Relaxed structures: Nb3TeCl7

One point defect at a time was put into a sheet of Nb3TeCl7: Cl vacancy (site 2 of 3); Cl vacancy (site 3 of 3). The perfect cell has 33 atoms. Its lattice was held, and the atoms relaxed.

A sheet of Nb3TeCl7, relaxed in r2SCAN:
33
Lattice="0 12.0119 0 -10.4026 -6.0059 0 0 0 16.7571" pbc="T T F"
Cl -8.69 -1.013 6.518
Cl -5.18 -1.013 6.518
Cl -1.755 -1.013 6.518
Cl -6.935 2.026 6.518
Cl 0 2.026 6.518
Cl -8.648 4.993 6.518
Cl -5.222 4.993 6.518
Cl -1.713 4.993 6.518
Cl -3.468 8.032 6.518
Cl -6.935 -4.004 6.725
Cl -3.468 2.002 6.725
Cl 0 8.008 6.725
Nb -8.952 -2.84 8.093
Nb -4.919 -2.84 8.093
Nb -3.468 -0.327 8.093
Nb -8.386 3.166 8.093
Nb -5.484 3.166 8.093
Nb -1.451 3.166 8.093
Nb -6.935 5.679 8.093
Nb 0 5.679 8.093
Nb -2.017 9.172 8.093
Cl -8.665 -5.003 9.367
Cl -6.935 -2.006 9.367
Cl -8.672 1.003 9.367
Cl -5.198 1.003 9.367
Cl -1.737 1.003 9.367
Cl -3.468 4 9.367
Cl -5.205 7.009 9.367
Cl -1.73 7.009 9.367
Cl 0 10.006 9.367
Te -3.468 -2.002 10.224
Te -6.935 4.004 10.224
Te 0 4.004 10.224

A sheet of Nb3TeCl7, relaxed in PBEsol:
33
Lattice="0 11.8561 0 -10.2677 -5.9281 0 0 0 16.7571" pbc="T T F"
Cl -8.572 -0.997 6.526
Cl -5.118 -0.997 6.526
Cl -1.727 -0.997 6.526
Cl -6.845 1.994 6.526
Cl 0 1.994 6.526
Cl -8.541 4.931 6.526
Cl -5.149 4.931 6.526
Cl -1.696 4.931 6.526
Cl -3.423 7.922 6.526
Cl -6.845 -3.952 6.741
Cl -3.423 1.976 6.741
Cl 0 7.904 6.741
Nb -8.823 -2.81 8.09
Nb -4.867 -2.81 8.09
Nb -3.423 -0.308 8.09
Nb -8.29 3.118 8.09
Nb -5.4 3.118 8.09
Nb -1.445 3.118 8.09
Nb -6.845 5.62 8.09
Nb 0 5.62 8.09
Nb -1.978 9.046 8.09
Cl -8.558 -4.941 9.361
Cl -6.845 -1.974 9.361
Cl -8.554 0.987 9.361
Cl -5.136 0.987 9.361
Cl -1.709 0.987 9.361
Cl -3.423 3.954 9.361
Cl -5.132 6.915 9.361
Cl -1.713 6.915 9.361
Cl 0 9.883 9.361
Te -3.423 -1.976 10.211
Te -6.845 3.952 10.211
Te 0 3.952 10.211

A neutral Cl vacancy (site 2 of 3) in a sheet of Nb3TeCl7, 33-atom cell, spin-polarized, relaxed in r2SCAN:
32
Lattice="0 12.0119 0 -10.4026 -6.0059 0 0 0 16.7571" pbc="T T F"
Cl -8.732 -0.941 6.411
Cl -5.181 4.921 6.411
Cl -10.362 -3.99 6.534
Cl -1.783 -1.029 6.52
Cl -6.935 2.015 6.472
Cl -8.637 5.033 6.534
Cl -1.722 4.998 6.472
Cl -5.204 -1.029 6.565
Cl -3.493 8.019 6.565
Cl -3.452 1.975 6.724
Cl -0.015 8.035 6.724
Cl -6.974 -4.026 6.82
Nb -8.987 -2.674 8.036
Nb -6.809 5.566 8.036
Nb -4.928 -2.845 8.14
Nb -3.471 -0.333 8.118
Nb -5.472 3.137 8.077
Nb -8.359 3.165 8.076
Nb -1.439 3.19 8.076
Nb -0.019 5.704 8.077
Nb -2.024 9.172 8.118
Cl -8.663 1.01 9.341
Cl -3.457 4.004 9.341
Cl -6.981 -2.072 9.429
Cl -5.195 0.996 9.392
Cl -1.7 1.004 9.356
Cl -10.383 4.032 9.356
Cl -5.284 7.002 9.429
Cl -1.735 7.015 9.392
Te -10.391 -1.994 10.228
Te -6.922 4.01 10.228
Te -3.462 -1.999 10.258

A neutral Cl vacancy (site 2 of 3) in a sheet of Nb3TeCl7, 33-atom cell, spin-polarized, relaxed in PBEsol:
32
Lattice="0 11.8561 0 -10.2677 -5.9281 0 0 0 16.7571" pbc="T T F"
Cl -8.612 -0.935 6.432
Cl -5.116 4.866 6.432
Cl -10.228 -3.944 6.54
Cl -1.757 -1.015 6.523
Cl -6.847 1.987 6.487
Cl -1.703 4.933 6.487
Cl -8.529 4.971 6.54
Cl -5.138 -1.012 6.564
Cl -3.446 7.912 6.564
Cl -3.408 1.954 6.74
Cl -0.012 7.928 6.74
Cl -6.878 -3.971 6.824
Nb -8.852 -2.659 8.035
Nb -6.729 5.52 8.035
Nb -4.874 -2.814 8.132
Nb -3.427 -0.316 8.113
Nb -8.269 3.12 8.075
Nb -5.389 3.091 8.077
Nb -1.432 3.135 8.075
Nb -0.018 5.644 8.077
Nb -1.987 9.046 8.113
Cl -8.546 0.995 9.338
Cl -1.674 0.986 9.349
Cl -10.251 3.985 9.349
Cl -3.411 3.958 9.338
Cl -6.891 -2.041 9.419
Cl -5.136 0.984 9.384
Cl -5.213 6.909 9.419
Cl -1.716 6.916 9.384
Te -10.252 -1.97 10.213
Te -3.419 -1.974 10.245
Te -6.832 3.963 10.213

A neutral Cl vacancy (site 3 of 3) in a sheet of Nb3TeCl7, 33-atom cell, spin-polarized, relaxed in r2SCAN:
32
Lattice="0 12.0119 0 -10.4026 -6.0059 0 0 0 16.7571" pbc="T T F"
Cl -10.341 -3.896 6.494
Cl -5.179 -1.015 6.485
Cl -6.936 2.028 6.485
Cl -8.67 4.995 6.535
Cl -5.244 5.024 6.507
Cl -1.609 5.005 6.494
Cl -3.477 8.012 6.535
Cl -1.739 10.965 6.507
Cl -6.985 -3.949 6.746
Cl -10.38 1.931 6.746
Cl -3.45 2.012 6.69
Nb -4.933 -2.827 8.082
Nb -3.459 -0.329 8.062
Nb -8.382 3.148 8.082
Nb -5.482 3.175 8.062
Nb -1.449 3.167 8.092
Nb -6.958 5.683 8.106
Nb -2.024 9.15 8.106
Nb -8.994 -2.843 8.176
Nb -0.024 5.644 8.176
Cl -6.957 -1.93 9.32
Cl -8.617 0.946 9.32
Cl -5.183 1.012 9.326
Cl -1.73 0.983 9.334
Cl -3.481 4.017 9.334
Cl -10.396 3.972 9.368
Cl -8.644 6.977 9.448
Cl -5.226 7.029 9.368
Cl -1.747 7.043 9.448
Te -3.484 -1.979 10.21
Te -6.923 3.979 10.21
Te -0.064 3.967 10.296

A neutral Cl vacancy (site 3 of 3) in a sheet of Nb3TeCl7, 33-atom cell, spin-polarized, relaxed in PBEsol:
32
Lattice="0 11.8561 0 -10.2677 -5.9281 0 0 0 16.7571" pbc="T T F"
Cl -10.202 -3.844 6.49
Cl -5.113 -1.004 6.492
Cl -6.849 2.002 6.492
Cl -1.585 4.943 6.49
Cl -5.176 4.964 6.516
Cl -1.711 10.82 6.516
Cl -8.569 4.941 6.55
Cl -3.428 7.893 6.55
Cl -3.408 1.985 6.705
Cl -6.895 -3.905 6.761
Cl -10.252 1.909 6.761
Nb -4.88 -2.8 8.081
Nb -3.412 -0.313 8.06
Nb -8.288 3.102 8.081
Nb -5.4 3.129 8.06
Nb -1.442 3.12 8.082
Nb -6.869 5.629 8.106
Nb -1.983 9.021 8.106
Nb -8.867 -2.833 8.171
Nb -0.042 5.594 8.171
Cl -6.866 -1.902 9.305
Cl -8.503 0.933 9.305
Cl -5.127 0.992 9.315
Cl -1.703 0.968 9.325
Cl -3.436 3.969 9.325
Cl -10.262 3.933 9.363
Cl -5.147 6.93 9.363
Cl -8.526 6.903 9.463
Cl -1.708 6.949 9.463
Te -3.438 -1.954 10.201
Te -6.833 3.928 10.201
Te -0.067 3.913 10.276
